La4Co2SiGe3 (Cm)

This crystal was modelled from La2CoGe2 (C2/m) by replacing 25% of the Ge by Si in an ordered pattern.

VASP relaxed the cell in r2SCAN, with PBE PAW potentials (Si, Co, Ge_d, La), a 500 eV cutoff, Gaussian smearing of 0.1 eV. A copy was also relaxed with PBEsol (Quantum ESPRESSO) and the machine-learned potential PET-OMat-S.

Computing times, on virtual CPUs of a shared Intel Xeon server
Method | k-points | One run
r2SCAN (VASP) | 8×8×3 | not given
PBEsol (Quantum ESPRESSO) | 8×8×3 | 9 min on 8 CPUs
PET-OMat-S | n/a | under 1 s on 1 CPU
One run is the wall time to compute the 10-atom cell from scratch, at fixed geometry with those k-points, plus any analysis of its bands, orbitals and charges, which differs between methods.

The properties listed below are for a state with no moment on Co. The density of states is a broadened average over interpolated bands, and can be 20% or more from the value at the Fermi level itself.

The crystal is monoclinic (Cm). Its primitive cell in extended XYZ format, in Å:
10
Lattice="5.6003 -2.0883 0.0375 5.6003 2.0883 0.0375 -5.0866 0 9.7885" pbc="T T T"
Co 4.082 0 1.982
Co 1.978 0 7.955
Si -4.154 0 8.888
Ge 10.335 0 0.928
Ge 2.428 0 3.738
Ge 3.648 0 6.15
La -0.868 0 3.843
La 6.954 0 6.003
La -1.061 0 8.419
La 7.229 0 1.411

Property | Method and value
Formation energy (eV/atom) | r2SCAN gives −0.683, PBEsol gives −0.673, PET-OMat-S gives −0.675
Volume per atom (Å³) | r2SCAN gives 22.98, PBEsol gives 22.10, PET-OMat-S gives 23.08
Bulk modulus (GPa) | PET-OMat-S gives 70
Density of states within 0.4 eV of E_F (states/eV per atom) | r2SCAN gives 0.75, PBEsol gives 0.84

It has no band gap in r2SCAN, and the states at the Fermi level are mainly Co d and La d.

At 0 K, PET-OMat-S finds no imaginary vibration in a supercell of 40 atoms. Its r2SCAN energy of mixing from La2CoGe2 and La2CoSi2 in the C2/m structure is −8 meV/atom.